Relaxed structures: PbSn4STe4

The amount of Sb in PbSn4STe4 was varied, by putting it in place of one Sn atom (next to 6 Te) in cells of 20 and 10 atoms. In each cell the atoms and the lattice relaxed.

PbSn4STe4 (I4/mmm), relaxed in PBEsol (VASP):
{"group": "I4/mmm", "cell": {"a": 4.395, "c": 31.077}, "sites": [["Pb", "2a", 0, 0, 0], ["S", "2b", 0, 0, 0.5], ["Sn", "4e", 0, 0, 0.2028], ["Sn", "4e", 0, 0, 0.4081], ["Te", "4e", 0, 0, 0.1013], ["Te", "4e", 0, 0, 0.3028]]}

PbSn4STe4 (I4/mmm), relaxed in LAK (VASP):
{"group": "I4/mmm", "cell": {"a": 4.562, "c": 32.872}, "sites": [["Pb", "2a", 0, 0, 0], ["S", "2b", 0, 0, 0.5], ["Sn", "4e", 0, 0, 0.2057], ["Sn", "4e", 0, 0, 0.4123], ["Te", "4e", 0, 0, 0.0976], ["Te", "4e", 0, 0, 0.2989]]}

PbSn4STe4 (I4/mmm), relaxed in rev-vdW-DF2 (CP2K):
{"group": "I4/mmm", "cell": {"a": 4.513, "c": 31.892}, "sites": [["Pb", "2a", 0, 0, 0], ["S", "2b", 0, 0, 0.5], ["Sn", "4e", 0, 0, 0.2026], ["Sn", "4e", 0, 0, 0.4081], ["Te", "4e", 0, 0, 0.1007], ["Te", "4e", 0, 0, 0.3024]]}

Sb substituting for Sn (next to 6 Te) in PbSn4STe4 (I4/mmm), 12.5% Sb, relaxed in r2SCAN (VASP) (doubtful: the k-mesh, or the interpolation on it, may be too coarse):
20
Lattice="4.5007 4.5007 0 -4.3973 4.3973 0 -2.1986 2.1986 15.9228" pbc="T T T"
Pb 0 0 0
S -2.199 2.199 0.198
S -2.147 6.648 0.17
Sn -2.147 6.648 2.844
Sn -2.199 2.199 2.865
Te -4.397 4.397 3.234
Te 0.052 4.449 3.243
Sn -4.397 4.397 6.297
Sn 0.052 4.449 6.3
Te -2.147 6.648 6.416
Te -2.199 2.199 6.459
Sb -2.199 2.199 9.462
Sn -2.147 6.648 9.456
Te 0.052 4.449 9.634
Te -4.397 4.397 9.694
Te -2.199 2.199 12.747
Sn -4.397 4.397 12.82
Sn 0.052 4.449 12.771
Te -2.147 6.648 12.778
Pb -2.147 6.648 15.916

Sb substituting for Sn (next to 6 Te) in PbSn4STe4 (I4/mmm), 12.5% Sb, relaxed in PBEsol (VASP) (doubtful: the k-mesh, or the interpolation on it, may be too coarse):
20
Lattice="4.4388 4.4388 0 -4.3406 4.3406 0 -2.1703 2.1703 15.5917" pbc="T T T"
S -2.17 2.17 0.035
S 2.219 2.219 0.002
Sn -2.17 2.17 2.846
Sn -2.121 6.56 2.866
Te -4.341 4.341 3.143
Te 0.049 4.39 3.157
Te -2.17 2.17 6.218
Te -2.121 6.56 6.174
Sn -4.341 4.341 6.259
Sn 0.049 4.39 6.27
Sb -2.17 2.17 9.288
Sn -2.121 6.56 9.281
Te -4.341 4.341 9.441
Te 0.049 4.39 9.411
Te -2.17 2.17 12.424
Te -2.121 6.56 12.45
Sn -4.341 4.341 12.733
Sn 0.049 4.39 12.744
Pb -2.17 2.17 15.589
Pb -2.121 6.56 15.587

Sb substituting for Sn (next to 6 Te) in PbSn4STe4 (I4/mmm), 12.5% Sb, relaxed in LAK (VASP) (doubtful: the k-mesh, or the interpolation on it, may be too coarse):
20
Lattice="4.6219 4.6219 0 -4.5033 4.5033 0 -2.2516 2.2516 16.6558" pbc="T T T"
S -2.192 6.814 0.308
S -2.252 2.252 0.351
Sn -2.192 6.814 2.919
Sn -2.252 2.252 2.955
Te -4.503 4.503 3.445
Te 0.059 4.563 3.399
Sn 0.059 4.563 6.411
Sn -4.503 4.503 6.461
Te -2.192 6.814 6.78
Te -2.252 2.252 6.857
Sb -2.252 2.252 9.804
Sn -2.192 6.814 9.799
Te 0.059 4.563 10.107
Te -4.503 4.503 10.254
Sn 0.059 4.563 13.179
Sn -4.503 4.503 13.29
Te -2.252 2.252 13.505
Te -2.192 6.814 13.485
Pb -2.252 2.252 16.635
Pb -2.192 6.814 16.615

Sb substituting for Sn (next to 6 Te) in PbSn4STe4 (I4/mmm), 12.5% Sb, relaxed in rev-vdW-DF2 (CP2K) (doubtful: the k-mesh, or the interpolation on it, may be too coarse):
20
Lattice="4.5563 4.5563 0 -4.4508 4.4508 0 -2.2254 2.2254 16.0197" pbc="T T T"
S -2.173 6.729 0.024
S -2.225 2.225 0.062
Sn -2.225 2.225 2.888
Sn -2.173 6.729 2.899
Te -4.451 4.451 3.229
Te 0.053 4.504 3.239
Te -2.225 2.225 6.436
Sn -4.451 4.451 6.414
Sn 0.053 4.504 6.426
Te -2.173 6.729 6.37
Sb -2.225 2.225 9.534
Sn -2.173 6.729 9.518
Te -4.451 4.451 9.722
Te 0.053 4.504 9.676
Te -2.225 2.225 12.791
Te -2.173 6.729 12.824
Sn -4.451 4.451 13.056
Sn 0.053 4.504 13.066
Pb -2.225 2.225 16.013
Pb -2.173 6.729 16.008

Sb substituting for Sn (next to 6 Te) in PbSn4STe4 (I4/mmm), 25% Sb, relaxed in r2SCAN (VASP) (doubtful: the cells may differ in a second way, such as a distortion that only some of them made, so their differences needn't come from the stated change):
10
Lattice="0 4.4734 0 4.4734 0 0 2.2367 2.2367 -15.7676" pbc="T T T"
S 4.473 4.473 -15.562
Sn 4.473 4.473 -12.935
Te 2.237 2.237 -12.541
Sn 2.237 2.237 -9.476
Te 4.473 4.473 -9.334
Sb 4.473 4.473 -6.375
Te 2.237 2.237 -6.234
Sn 2.237 2.237 -3.218
Te 4.473 4.473 -3.155
Pb 4.473 4.473 -0.006

Sb substituting for Sn (next to 6 Te) in PbSn4STe4 (I4/mmm), 25% Sb, relaxed in PBEsol (VASP):
10
Lattice="0 4.4017 0 4.4017 0 0 2.2008 2.2008 -15.4612" pbc="T T T"
S 4.402 4.402 -15.441
Sn 4.402 4.402 -12.638
Te 2.201 2.201 -12.323
Te 4.402 4.402 -9.311
Sn 2.201 2.201 -9.217
Sb 4.402 4.402 -6.258
Te 2.201 2.201 -6.107
Te 4.402 4.402 -3.151
Sn 2.201 2.201 -2.854
Pb 4.402 4.402 -0.005

Sb substituting for Sn (next to 6 Te) in PbSn4STe4 (I4/mmm), 25% Sb, relaxed in LAK (VASP) (doubtful: the cells may differ in a second way, such as a distortion that only some of them made, so their differences needn't come from the stated change):
10
Lattice="0 4.5829 0 4.5829 0 0 2.2915 2.2915 -16.4168" pbc="T T T"
S 4.583 4.583 -16.104
Sn 4.583 4.583 -13.512
Te 2.291 2.291 -13.018
Sn 2.291 2.291 -9.99
Te 4.583 4.583 -9.633
Sb 4.583 4.583 -6.703
Te 2.291 2.291 -6.464
Sn 2.291 2.291 -3.457
Te 4.583 4.583 -3.157
Pb 4.583 4.583 -0.046

Sb substituting for Sn (next to 6 Te) in PbSn4STe4 (I4/mmm), 25% Sb, relaxed in rev-vdW-DF2 (CP2K):
10
Lattice="0 4.5274 0 4.5274 0 0 2.2637 2.2637 -15.8895" pbc="T T T"
S 4.527 4.527 -15.796
Sn 4.527 4.527 -13.049
Te 2.264 2.264 -12.653
Sn 2.264 2.264 -9.511
Te 4.527 4.527 -9.477
Sb 4.527 4.527 -6.429
Te 2.264 2.264 -6.256
Te 4.527 4.527 -3.189
Sn 2.264 2.264 -3.07
Pb 4.527 4.527 -0.017
